Relaxed structures: GeSb2Te4

One point defect at a time was put into GeSb2Te4: Te vacancy (next to 3 Sb); Te interstitial. The perfect cell has 28 atoms. Its lattice was held, and the atoms relaxed.

A neutral Te vacancy (next to 3 Sb) in GeSb2Te4 (R3m), 28-atom cell, relaxed in rev-vdW-DF2 (VASP):
{"group": "R3m", "cell": {"a": 8.564, "c": 41.227}, "sites": [["Ge", "3a", 0, 0, 0.4315], ["Ge", "9b", 0.0011, 0.5005, 0.4303], ["Sb", "3a", 0, 0, 0.0022], ["Sb", "3a", 0, 0, 0.5708], ["Sb", "9b", 0.0031, 0.5015, 0.0026], ["Sb", "9b", 0.0173, 0.5086, 0.5719], ["Te", "3a", 0, 0, 0.131], ["Te", "3a", 0, 0, 0.2841], ["Te", "3a", 0, 0, 0.711], ["Te", "9b", 0.0013, 0.5007, 0.7118], ["Te", "9b", 0.0018, 0.5009, 0.2886], ["Te", "9b", 0.0045, 0.5022, 0.8649], ["Te", "9b", 0.1682, 0.3364, 0.4651]]}

A neutral Te interstitial in GeSb2Te4 (R3m), 28-atom cell, relaxed in rev-vdW-DF2 (VASP):
29
Lattice="-4.2822 7.4171 0 -8.5645 0 0 4.2822 -2.4724 13.7423" pbc="T T T"
Sb -8.564 7.304 -0.001
Te -6.475 1.152 1.815
Te -2.09 1.152 1.815
Te -4.282 4.951 1.821
Te -8.564 4.874 1.921
Sb -4.282 2.465 3.629
Sb -8.564 2.411 3.885
Sb -10.736 6.171 3.873
Sb -6.393 6.171 3.873
Te -4.282 0.09 5.45
Te -6.279 3.619 5.473
Te -2.286 3.619 5.473
Te 0 -0.037 5.646
Te -8.564 3.396 7.73
Te -4.282 -1.412 8.476
Te -4.282 4.847 8.463
Te -6.479 1.062 8.684
Te -2.086 1.062 8.684
Ge -4.282 2.411 9.967
Ge -1.986 -1.341 10.071
Ge 1.986 -1.341 10.071
Ge 0 2.223 10.167
Te -6.41 3.626 11.926
Te -2.155 3.626 11.926
Te 0 -0.115 12.029
Te -4.282 -0.037 11.958
Sb 0 4.896 13.646
Sb -6.4 1.19 13.712
Sb -2.165 1.19 13.712
